Relaxed structures: Ti5RuFe4

A uniaxial stress strained Ti5RuFe4 along [110]. Positive strain is tensile. The atoms and the rest of the lattice relaxed, so that the only stress is the imposed one.

Ti5RuFe4 (P4/mmm), relaxed in r2SCAN (VASP):
{"group": "P4/mmm", "cell": {"a": 2.97, "c": 14.821}, "sites": [["Fe", "2h", 0.5, 0.5, 0.0987], ["Fe", "2h", 0.5, 0.5, 0.296], ["Ru", "1d", 0.5, 0.5, 0.5], ["Ti", "1a", 0, 0, 0], ["Ti", "2g", 0, 0, 0.1972], ["Ti", "2g", 0, 0, 0.3947]]}

Ti5RuFe4 (P4/mmm), relaxed in BEEF-vdW (VASP):
{"group": "P4/mmm", "cell": {"a": 2.985, "c": 14.893}, "sites": [["Fe", "2h", 0.5, 0.5, 0.0986], ["Fe", "2h", 0.5, 0.5, 0.2959], ["Ru", "1d", 0.5, 0.5, 0.5], ["Ti", "1a", 0, 0, 0], ["Ti", "2g", 0, 0, 0.1971], ["Ti", "2g", 0, 0, 0.3946]]}

Ti5RuFe4 (P4/mmm), +0.8% uniaxial strain along [110], relaxed in r2SCAN (VASP):
{"group": "Cmmm", "cell": {"a": 4.185, "b": 4.234, "c": 14.808}, "sites": [["Fe", "4l", 0, 0.5, 0.0987], ["Fe", "4l", 0, 0.5, 0.296], ["Ru", "2c", 0, 0.5, 0.5], ["Ti", "2a", 0, 0, 0], ["Ti", "4k", 0, 0, 0.1972], ["Ti", "4k", 0, 0, 0.3948]]}

Ti5RuFe4 (P4/mmm), +0.8% uniaxial strain along [110], relaxed in PBEsol (VASP):
{"group": "Cmmm", "cell": {"a": 4.147, "b": 4.197, "c": 14.673}, "sites": [["Fe", "4l", 0, 0.5, 0.0986], ["Fe", "4l", 0, 0.5, 0.2958], ["Ru", "2c", 0, 0.5, 0.5], ["Ti", "2a", 0, 0, 0], ["Ti", "4k", 0, 0, 0.1971], ["Ti", "4k", 0, 0, 0.3945]]}

Ti5RuFe4 (P4/mmm), +0.8% uniaxial strain along [110], relaxed in BEEF-vdW (VASP):
{"group": "Cmmm", "cell": {"a": 4.207, "b": 4.256, "c": 14.878}, "sites": [["Fe", "4l", 0, 0.5, 0.0986], ["Fe", "4l", 0, 0.5, 0.2959], ["Ru", "2c", 0, 0.5, 0.5], ["Ti", "2a", 0, 0, 0], ["Ti", "4k", 0, 0, 0.1971], ["Ti", "4k", 0, 0, 0.3946]]}

Ti5RuFe4 (P4/mmm), +1.6% uniaxial strain along [110], relaxed in r2SCAN (VASP):
{"group": "Cmmm", "cell": {"a": 4.171, "b": 4.267, "c": 14.794}, "sites": [["Fe", "4l", 0, 0.5, 0.0987], ["Fe", "4l", 0, 0.5, 0.296], ["Ru", "2c", 0, 0.5, 0.5], ["Ti", "2a", 0, 0, 0], ["Ti", "4k", 0, 0, 0.1972], ["Ti", "4k", 0, 0, 0.3948]]}

Ti5RuFe4 (P4/mmm), +1.6% uniaxial strain along [110], relaxed in PBEsol (VASP):
{"group": "Cmmm", "cell": {"a": 4.131, "b": 4.23, "c": 14.661}, "sites": [["Fe", "4l", 0, 0.5, 0.0986], ["Fe", "4l", 0, 0.5, 0.2958], ["Ru", "2c", 0, 0.5, 0.5], ["Ti", "2a", 0, 0, 0], ["Ti", "4k", 0, 0, 0.1971], ["Ti", "4k", 0, 0, 0.3945]]}

Ti5RuFe4 (P4/mmm), +1.6% uniaxial strain along [110], relaxed in BEEF-vdW (VASP):
{"group": "Cmmm", "cell": {"a": 4.191, "b": 4.289, "c": 14.865}, "sites": [["Fe", "4l", 0, 0.5, 0.0986], ["Fe", "4l", 0, 0.5, 0.2959], ["Ru", "2c", 0, 0.5, 0.5], ["Ti", "2a", 0, 0, 0], ["Ti", "4k", 0, 0, 0.1971], ["Ti", "4k", 0, 0, 0.3947]]}

Ti5RuFe4 (P4/mmm), +2.4% uniaxial strain along [110], relaxed in r2SCAN (VASP):
{"group": "Cmmm", "cell": {"a": 4.156, "b": 4.301, "c": 14.782}, "sites": [["Fe", "4l", 0, 0.5, 0.0987], ["Fe", "4l", 0, 0.5, 0.296], ["Ru", "2c", 0, 0.5, 0.5], ["Ti", "2a", 0, 0, 0], ["Ti", "4k", 0, 0, 0.1972], ["Ti", "4k", 0, 0, 0.3948]]}

Ti5RuFe4 (P4/mmm), +2.4% uniaxial strain along [110], relaxed in PBEsol (VASP):
{"group": "Cmmm", "cell": {"a": 4.115, "b": 4.264, "c": 14.651}, "sites": [["Fe", "4l", 0, 0.5, 0.0986], ["Fe", "4l", 0, 0.5, 0.2958], ["Ru", "2c", 0, 0.5, 0.5], ["Ti", "2a", 0, 0, 0], ["Ti", "4k", 0, 0, 0.1971], ["Ti", "4k", 0, 0, 0.3945]]}

Ti5RuFe4 (P4/mmm), +2.4% uniaxial strain along [110], relaxed in BEEF-vdW (VASP):
{"group": "Cmmm", "cell": {"a": 4.176, "b": 4.323, "c": 14.854}, "sites": [["Fe", "4l", 0, 0.5, 0.0986], ["Fe", "4l", 0, 0.5, 0.2959], ["Ru", "2c", 0, 0.5, 0.5], ["Ti", "2a", 0, 0, 0], ["Ti", "4k", 0, 0, 0.1971], ["Ti", "4k", 0, 0, 0.3947]]}

Ti5RuFe4 (P4/mmm), +2.4% uniaxial strain along [110], other dimensions held, relaxed in r2SCAN (VASP):
{"group": "Cmmm", "cell": {"a": 4.2, "b": 4.301, "c": 14.821}, "sites": [["Fe", "4l", 0, 0.5, 0.0987], ["Fe", "4l", 0, 0.5, 0.2961], ["Ru", "2c", 0, 0.5, 0.5], ["Ti", "2a", 0, 0, 0], ["Ti", "4k", 0, 0, 0.1973], ["Ti", "4k", 0, 0, 0.395]]}

Ti5RuFe4 (P4/mmm), +2.4% uniaxial strain along [110], other dimensions held, relaxed in PBEsol (VASP):
{"group": "Cmmm", "cell": {"a": 4.164, "b": 4.264, "c": 14.687}, "sites": [["Fe", "4l", 0, 0.5, 0.0986], ["Fe", "4l", 0, 0.5, 0.2959], ["Ru", "2c", 0, 0.5, 0.5], ["Ti", "2a", 0, 0, 0], ["Ti", "4k", 0, 0, 0.1971], ["Ti", "4k", 0, 0, 0.3947]]}

Ti5RuFe4 (P4/mmm), +2.4% uniaxial strain along [110], other dimensions held, relaxed in BEEF-vdW (VASP):
{"group": "Cmmm", "cell": {"a": 4.222, "b": 4.323, "c": 14.894}, "sites": [["Fe", "4l", 0, 0.5, 0.0986], ["Fe", "4l", 0, 0.5, 0.296], ["Ru", "2c", 0, 0.5, 0.5], ["Ti", "2a", 0, 0, 0], ["Ti", "4k", 0, 0, 0.1972], ["Ti", "4k", 0, 0, 0.3948]]}
